Crystal record: Na2ScSbSe2S2 (P2/m)

Na2ScSbSe2S2 was modelled from Na2ScSbSe4 (P2/m) by replacing 50% of the Se by S in an ordered pattern.

We optimised the atoms and lattice with plane-wave PBEsol in VASP, keeping the symmetry. We then ran the hybrid HSE06 (VASP) on the result. For comparison we relaxed it with the machine-learned potential PET-OMat-S+D3(BJ) and r2SCAN (GPAW).

Computing times, on virtual CPUs of a shared Intel Xeon server
Method | k-points | One run
PBEsol (VASP) | 4×6×4 | not given
r2SCAN (GPAW) | 4×6×4 | 5.1 min on 6 CPUs
HSE06 (VASP) | 2×4×2 | not given
DD-r2SCANH (VASP) | 2×4×2 | not given
PET-OMat-S+D3(BJ) | n/a | under 1 s on 1 CPU
One run is the wall time to compute the 8-atom cell from scratch, at fixed geometry with those k-points, plus any analysis of its bands, orbitals and charges, which differs between methods. One run of DD-r2SCANH (VASP) leaves out the run for its permittivity.

Spin-orbit coupling is left out of the properties listed below, though the crystal holds Sb. The formation energy's elemental references include the S8 molecule.

The crystal is monoclinic (P2/m). Its primitive cell in extended XYZ format, in Å:
8
Lattice="6.8539 0 -0.0326 0 3.9108 0 -2.273 0 6.7398" pbc="T T T"
Na 0 0 0
Na 3.427 1.955 -0.016
Sc -1.136 1.955 3.37
Se -0.054 0 4.902
Se 4.635 0 1.805
S 1.022 1.955 1.915
S 3.559 1.955 4.792
Sb 2.29 0 3.354

Sc has 2 S at 2.60 and 4 Se at 2.71 Å; Sb has 4 S at 2.74 and 2 Se at 2.81 Å.

Property | PBEsol | HSE06 | PET-OMat-S+D3(BJ) | r2SCAN
Band gap (eV) | 1.12 | 1.82 | n/a | 1.44
Formation energy (eV/atom) | −1.154 | n/a | −1.231 | −1.330
Volume per atom (Å³) | 22.55 | n/a | 22.22 | 23.00
Mean static permittivity | 33.2 | n/a | n/a | n/a
Bulk modulus (GPa) | 46 | n/a | 47 | 47
Harmonic-mean hole mass (m_e) | 0.34 | n/a | n/a | 0.37

In PBEsol the gap is indirect; the valence edge is mainly Se p, S p and Sb s; the conduction edge is mainly Sc d.

At 0 K, PBEsol finds no imaginary vibration at the zone centre. Its PBEsol energy of mixing from Na2ScSbSe4 and Na2ScSbS4 in the P2/m structure is +15 meV/atom.